Cs3NbS4 (I-43m)

Cs3NbS4 was modelled from Tl3NbS4 (I-43m) by replacing Tl by Cs.

VASP relaxed the cell in HSE06, with PBE PAW potentials (S, Nb_sv, Cs_sv), a 450 eV cutoff, Gaussian smearing of 0.02 eV, 25% exact exchange screened at 0.2 1/Å, and energies, forces and stresses corrected to twice the k-points along each axis by r2SCAN's change. A copy was also relaxed with r2SCAN (VASP) and the machine-learned potential MACE-MPA-0.

Computing times, on virtual CPUs of a shared Intel Xeon server
Method | k-points | One run
HSE06 (VASP) | 3×3×3 | not given
r2SCAN (VASP) | 5×5×5 | not given
MGGAC (VASP) | 5×5×5 | not given
TPSS (VASP) | 5×5×5 | not given
DD-RSH-CAM (VASP) | 3×3×3 | not given
MACE-MPA-0 | n/a | under 1 s on 1 CPU
PBEsol+DMFT (w2dynamics) | 6×6×6 | 14 min on 8 CPUs
One run is the wall time to compute the 8-atom cell from scratch, at fixed geometry with those k-points, plus any analysis of its bands, orbitals and charges, which differs between methods. One run of DD-RSH-CAM (VASP) leaves out the run for its permittivity. Semilocal runs correct the energies, forces and stresses of HSE06 (VASP) for a coarse k-mesh, and a single run's time leaves them out. DMFT's k-points and times are for primitive cells, which can have fewer atoms, and one run covers its bands and all the iterations of its loop.

A machine-learned potential finds that this structure, once disturbed, distorts and gains at least 15 meV per atom. The formation energy's elemental references include the S8 molecule.

The crystal is cubic (I-43m). Its primitive cell in JSON:
{"lattice_angstrom": [[-4.2431, 4.2431, 4.2431], [4.2431, -4.2431, 4.2431], [4.2431, 4.2431, -4.2431]], "species": ["S", "S", "S", "S", "Nb", "Cs", "Cs", "Cs"], "fractional": [[0.3096, 0.0, 0.0], [0.0, 0.3096, 0.0], [0.6904, 0.6904, 0.6904], [0.0, 0.0, 0.3096], [0.0, 0.0, 0.0], [0.5, 0.5, 0.0], [0.5, 0.0, 0.5], [0.0, 0.5, 0.5]]}

Band gap (eV): HSE06 gives 3.43, r2SCAN gives 2.80
Formation energy (eV/atom): HSE06 gives −1.334, r2SCAN gives −1.460, MACE-MPA-0 gives −1.221
Volume per atom (Å³): HSE06 gives 38.20, r2SCAN gives 37.67, MACE-MPA-0 gives 38.07
Harmonic-mean electron mass (m_e): HSE06 gives 0.846, r2SCAN gives 0.946

In HSE06 the gap is direct. The hybrid DD-RSH-CAM in the program VASP disagrees on the band gap, giving 4.58 eV. Dynamical mean-field theory (PBEsol+DMFT in w2dynamics; U = 3 eV and J = 0.48 eV on Nb d; a static U of 3 eV on S p) describes the paramagnet at 600 K. Such results depend on U and J, and a gap is typically 0.6 eV off. The paramagnet is an insulator, whose states are 0% Nb d just below the gap and 60% just above. It has a gap of about 2.9 eV and no large unscreened d moment.

At 0 K, PBEsol in the program VASP finds it unstable against strain.